Relaxed structures: CdZn2O3

A uniaxial stress strained CdZn2O3 along [100]. Positive strain is tensile. Indices refer to the conventional cell of the ordered crystal (Cm). The atoms and the rest of the lattice relaxed, so that the only stress is the imposed one.

CdZn2O3 (Cm), relaxed in PBE (Quantum ESPRESSO):
{"group": "Cm", "cell": {"a": 12.491, "b": 3.378, "c": 8.051, "beta": 104.03}, "sites": [["Cd", "2a", 0.0592, 0, 0.6025], ["Cd", "2a", 0.4379, 0, 0.9011], ["O", "2a", 0.0235, 0.5, 0.1782], ["O", "2a", 0.0776, 0.5, 0.7814], ["O", "2a", 0.1949, 0, 0.4698], ["O", "2a", 0.2407, 0, 0.0955], ["O", "2a", 0.3281, 0.5, 0.801], ["O", "2a", 0.3966, 0.5, 0.414], ["Zn", "2a", 0.1168, 0, 0.2226], ["Zn", "2a", 0.2203, 0.5, 0.9504], ["Zn", "2a", 0.2788, 0.5, 0.5462], ["Zn", "2a", 0.3862, 0, 0.2766]]}

CdZn2O3 (Cm), +0.75% uniaxial strain along [100], relaxed in PBE (Quantum ESPRESSO):
{"group": "Cm", "cell": {"a": 12.584, "b": 3.371, "c": 8.027, "beta": 104.11}, "sites": [["Cd", "2a", 0.0592, 0, 0.6013], ["Cd", "2a", 0.4384, 0, 0.9002], ["O", "2a", 0.0232, 0.5, 0.1787], ["O", "2a", 0.0779, 0.5, 0.7818], ["O", "2a", 0.1948, 0, 0.4701], ["O", "2a", 0.2405, 0, 0.0962], ["O", "2a", 0.3283, 0.5, 0.8018], ["O", "2a", 0.3965, 0.5, 0.4148], ["Zn", "2a", 0.1167, 0, 0.2222], ["Zn", "2a", 0.2205, 0.5, 0.9501], ["Zn", "2a", 0.2788, 0.5, 0.5461], ["Zn", "2a", 0.386, 0, 0.2761]]}

CdZn2O3 (Cm), +1.5% uniaxial strain along [100], relaxed in PBE (Quantum ESPRESSO):
{"group": "Cm", "cell": {"a": 12.678, "b": 3.363, "c": 8.002, "beta": 104.19}, "sites": [["Cd", "2a", 0.0592, 0, 0.6], ["Cd", "2a", 0.4389, 0, 0.8994], ["O", "2a", 0.0229, 0.5, 0.1793], ["O", "2a", 0.0781, 0.5, 0.7822], ["O", "2a", 0.1947, 0, 0.4705], ["O", "2a", 0.2402, 0, 0.0969], ["O", "2a", 0.3284, 0.5, 0.8027], ["O", "2a", 0.3963, 0.5, 0.4156], ["Zn", "2a", 0.1166, 0, 0.2217], ["Zn", "2a", 0.2206, 0.5, 0.9497], ["Zn", "2a", 0.2789, 0.5, 0.5459], ["Zn", "2a", 0.3858, 0, 0.2755]]}

CdZn2O3 (Cm), +2.25% uniaxial strain along [100], relaxed in PBE (Quantum ESPRESSO):
{"group": "Cm", "cell": {"a": 12.772, "b": 3.356, "c": 7.976, "beta": 104.28}, "sites": [["Cd", "2a", 0.0592, 0, 0.5987], ["Cd", "2a", 0.4395, 0, 0.8985], ["O", "2a", 0.0226, 0.5, 0.1799], ["O", "2a", 0.0784, 0.5, 0.7825], ["O", "2a", 0.1946, 0, 0.4709], ["O", "2a", 0.24, 0, 0.0976], ["O", "2a", 0.3286, 0.5, 0.8036], ["O", "2a", 0.3962, 0.5, 0.4163], ["Zn", "2a", 0.1165, 0, 0.2213], ["Zn", "2a", 0.2207, 0.5, 0.9492], ["Zn", "2a", 0.2789, 0.5, 0.5458], ["Zn", "2a", 0.3855, 0, 0.275]]}

CdZn2O3 (Cm), +2.25% uniaxial strain along [100], other dimensions held, relaxed in PBE (Quantum ESPRESSO):
{"group": "Cm", "cell": {"a": 12.772, "b": 3.378, "c": 8.062, "beta": 104.33}, "sites": [["Cd", "2a", 0.0594, 0, 0.6003], ["Cd", "2a", 0.4394, 0, 0.8987], ["O", "2a", 0.0224, 0.5, 0.1786], ["O", "2a", 0.0783, 0.5, 0.782], ["O", "2a", 0.1943, 0, 0.4707], ["O", "2a", 0.24, 0, 0.0971], ["O", "2a", 0.3286, 0.5, 0.8029], ["O", "2a", 0.3962, 0.5, 0.416], ["Zn", "2a", 0.1166, 0, 0.2222], ["Zn", "2a", 0.2208, 0.5, 0.9493], ["Zn", "2a", 0.2789, 0.5, 0.546], ["Zn", "2a", 0.3857, 0, 0.2756]]}
